Tetragonal MoAg4 from first principles

MoAg4 was built from MoPd4 (I4/m) by replacing Pd by Ag.

Method
Structure relaxed by r2SCAN in the program VASP. Also run on that structure: PBEsol+SOC (VASP). Relaxed separately: PBEsol (VASP) and the machine-learned potential MACE-MPA-0.

Computing times, on virtual CPUs of a shared Intel Xeon server
Method | k-points | One run
r2SCAN (VASP) | 11×11×11 | not given
r2SCAN (GPAW) | 11×11×11 | 9.1 min on 8 CPUs
PBEsol (VASP) | 11×11×11 | not given
PBEsol+SOC (VASP) | 11×11×11 | not given
LAK (VASP) | 11×11×11 | not given
MACE-MPA-0 | n/a | under 1 s on 1 CPU
One run is the wall time to compute the 5-atom cell from scratch, at fixed geometry with those k-points, plus any analysis of its bands, orbitals and charges, which differs between methods.

r2SCAN tends to overstate a metal's moments. The density of states is a broadened average over interpolated bands, and can be 20% or more from the value at the Fermi level itself. Bulk MoAg4 was computed with parallel spins. At its relaxed geometry under PBEsol, the lower of two antiparallel starts ends about 40 meV per magnetic atom higher, and no other order was tried. That test may not hold for r2SCAN, which finds much larger moments. A review of the runs doubts the spin moment per atom, density of states and formation energy from LDA (SIESTA), as the run may have ended in a false, metastable or unconverged electronic or spin state.

Structure
Tetragonal, I4/m (No. 87), with a = 6.535 Å, c = 4.086 Å
Mo 2a (0, 0, 0)
Ag 8h (0.201, 0.400, 0)

Properties
Property | r2SCAN | PBEsol | PBEsol+SOC | MACE-MPA-0
Formation energy (eV/atom) | 0.478 | 0.494 | n/a | 0.497
Spin moment per atom (μB) | 0.61 | 0.45 | 0.48 | n/a
Volume per atom (Å³) | 17.45 | 16.52 | n/a | 17.46
Bulk modulus (GPa) | n/a | n/a | n/a | 101
Density of states at E_F (states/eV per atom) | 0.45 | 0.59 | 0.60 | n/a

It has no band gap in r2SCAN. Local-orbital LDA in the program SIESTA disagrees on the density of states at E_F, giving 1.36 states/eV per atom. VdW-DF2 in the program VASP disagrees on the volume per atom, giving 19.73 Å³.

Stability
At 0 K, MACE-MPA-0 finds no imaginary vibration in a supercell of 40 atoms. In r2SCAN it is unstable against its elements.